Relaxed structures: Rh5Al

The outermost plane of Rh on both faces of a (101) film of Rh5Al was replaced by Co, Cu or Ir. The film has 24 atoms in its cell. They relaxed, at the in-plane lattice that an earlier step gave it.

A (101) film of Rh5Al, about 11 Å thick ({331} on the underlying cubic axes), relaxed in PBEsol:
24
Lattice="11.1845 0 0 0 2.7263 0 0 0 22.7546" pbc="T T F"
Rh 6.959 0 6.593
Rh 1.374 1.363 6.75
Al 4.979 1.363 7.152
Rh 10.518 0 7.583
Rh 3.127 0 8.154
Rh 8.413 1.363 8.279
Rh 6.168 0 9.104
Rh 0.85 1.363 9.271
Al 4.224 1.363 9.981
Rh 9.843 0 10.118
Rh 7.697 1.363 10.903
Rh 2.351 0 11.025
Rh 5.51 0 11.73
Rh 0.164 1.363 11.852
Rh 9.203 0 12.636
Al 3.637 1.363 12.773
Rh 7.011 1.363 13.483
Rh 1.694 0 13.651
Rh 10.633 1.363 14.476
Rh 4.735 0 14.601
Rh 8.528 0 15.172
Al 2.882 1.363 15.603
Rh 6.488 1.363 16.005
Rh 0.903 0 16.161

A (101) film of Rh5Al, about 11 Å thick ({331} on the underlying cubic axes), with Co for the outermost Rh, spin-polarized, relaxed in PBEsol:
24
Lattice="11.1845 0 0 0 2.7263 0 0 0 22.5682" pbc="T T F"
Co 7.045 0 6.64
Co 1.366 1.363 6.778
Al 5.001 1.363 7.078
Rh 10.58 0 7.494
Rh 3.086 0 8.02
Rh 8.412 1.363 8.155
Rh 6.155 0 8.994
Rh 0.889 1.363 9.179
Al 4.191 1.363 9.863
Rh 9.888 0 10.04
Rh 7.711 1.363 10.767
Rh 2.364 0 10.956
Rh 5.498 0 11.613
Rh 0.151 1.363 11.801
Rh 9.158 0 12.529
Al 3.671 1.363 12.705
Rh 6.972 1.363 13.389
Rh 1.707 0 13.574
Rh 10.634 1.363 14.414
Rh 4.776 0 14.548
Rh 8.466 0 15.075
Al 2.861 1.363 15.49
Co 6.495 1.363 15.79
Co 0.816 0 15.928

A (101) film of Rh5Al, about 11 Å thick ({331} on the underlying cubic axes), with Cu for the outermost Rh, relaxed in PBEsol:
24
Lattice="11.1845 0 0 0 2.7263 0 0 0 22.5682" pbc="T T F"
Cu 7.013 0 6.59
Cu 1.388 1.363 6.692
Al 4.945 1.363 7.149
Rh 10.542 0 7.487
Rh 3.061 0 8.113
Rh 8.439 1.363 8.206
Rh 6.159 0 9.01
Rh 0.867 1.363 9.18
Al 4.199 1.363 9.884
Rh 9.877 0 10.031
Rh 7.708 1.363 10.792
Rh 2.352 0 10.948
Rh 5.509 0 11.62
Rh 0.154 1.363 11.776
Rh 9.169 0 12.538
Al 3.662 1.363 12.685
Rh 6.994 1.363 13.389
Rh 1.703 0 13.558
Rh 10.607 1.363 14.362
Rh 4.801 0 14.455
Rh 8.504 0 15.081
Al 2.917 1.363 15.42
Cu 6.473 1.363 15.876
Cu 0.848 0 15.978

A (101) film of Rh5Al, about 11 Å thick ({331} on the underlying cubic axes), with Ir for the outermost Rh, relaxed in PBEsol:
24
Lattice="11.1845 0 0 0 2.7263 0 0 0 22.5682" pbc="T T F"
Ir 7.015 0 6.487
Ir 1.387 1.363 6.683
Al 5.007 1.363 6.962
Rh 10.548 0 7.496
Rh 3.189 0 7.977
Rh 8.425 1.363 8.174
Rh 6.144 0 8.982
Rh 0.867 1.363 9.215
Al 4.196 1.363 9.863
Rh 9.851 0 10.031
Rh 7.692 1.363 10.786
Rh 2.363 0 10.967
Rh 5.499 0 11.601
Rh 0.169 1.363 11.783
Rh 9.195 0 12.537
Al 3.665 1.363 12.705
Rh 6.995 1.363 13.353
Rh 1.718 0 13.586
Rh 10.621 1.363 14.394
Rh 4.673 0 14.591
Rh 8.498 0 15.072
Al 2.854 1.363 15.606
Ir 6.475 1.363 15.885
Ir 0.846 0 16.082
